Crystal record: Ag4Te3 (R-3m)

This crystal was built from Ag4Se3 (R-3m; itself made from Cu4Se3 by substitution) by replacing Se by Te.

The geometry is from PBEsol (420 eV cutoff) under symmetry constraints. Values from the machine-learned potential PET-OMat-S follow a separate relaxation.

Computing times, on virtual CPUs of a shared Intel Xeon (Granite Rapids) server
Method | k-points | One run
PBEsol | 10×10×10 | 3.5 min on 1 CPU
r2SCAN | 10×10×10 | 3 min on 1 CPU
PET-OMat-S | n/a | under 1 s on 1 CPU
One run is the wall time to compute the 7-atom cell from scratch, at fixed geometry with those k-points, plus any analysis of its bands, orbitals and charges, which differs between methods.

The density of states is a broadened average over interpolated bands, and can be 20% or more from the value at the Fermi level itself.

The crystal is trigonal (R-3m). Its primitive cell in extended XYZ format, in Å:
7
Lattice="2.0939 3.6268 0 -2.0939 3.6268 0 0 -2.4179 10.8105" pbc="T T T"
Te 0 4.836 2.183
Te 0 0 8.627
Te 0 2.418 5.405
Ag 0 0 3.832
Ag 0 2.418 10.105
Ag 0 4.836 6.978
Ag 0 2.418 0.706

Method | Formation energy (eV/atom) | Volume per atom (Å³) | Bulk modulus (GPa) | Density of states at E_F (states/eV per atom)
PBEsol | 0.023 | 23.46 | n/a | 0.54
PET-OMat-S | −0.021 | 25.03 | 57 | n/a

It has no band gap in PBEsol.

At 0 K, PET-OMat-S finds no imaginary vibration in a supercell of 28 atoms. In PBEsol it is unstable against its elements.